Crystal record: ScTaO2S2 (R-3m)

ScTaO2S2 was modelled from ErTaO2S2 (R-3m; itself made from CeO2 by substitution) by replacing Er by Sc.

How was it computed?
Structure relaxed by PBEsol in the program VASP. Also run on that structure: r2SCAN (VASP). Relaxed separately: the machine-learned potential SevenNet-0.

Computing times, on virtual CPUs of a shared server
Method | k-points | One run
PBEsol (VASP) | 10×10×10 | 88 s on 6 CPUs
r2SCAN (VASP) | 10×10×10 | 14 min on 2 CPUs
SevenNet-0 | n/a | under 1 s on 1 CPU
One run is the wall time to compute the 6-atom cell from scratch, at fixed geometry with those k-points, plus any analysis of its bands, orbitals and charges, which differs between methods.

A machine-learned potential finds that this structure, once disturbed, distorts and gains at least 310 meV per atom. The formation energy's elemental references include the S8 molecule.

Where are the atoms?
The crystal is trigonal (R-3m). Its primitive cell in POSCAR format:
ScTaO2S2
1.0
2.2044 3.8182 0
-2.2044 3.8182 0
0 -2.5454 5.1527
O S Sc Ta
2 2 1 1
Direct
0.126 0.126 0.3781
0.874 0.874 0.6219
0.3389 0.3389 0.0166
0.6611 0.6611 0.9834
0.5 0.5 0.5
0 0 0

Ta has 2 O at 1.95 and 6 S at 2.55 Å.

What does the calculation predict?
Property | PBEsol | SevenNet-0 | r2SCAN
Band gap (eV) | 0.12 | n/a | 0.21
Formation energy (eV/atom) | −1.789 | −1.738 | n/a
Volume per atom (Å³) | 14.46 | 15.43 | n/a

What is known of its stability?
At 0 K, SevenNet-0 finds it unstable against strain.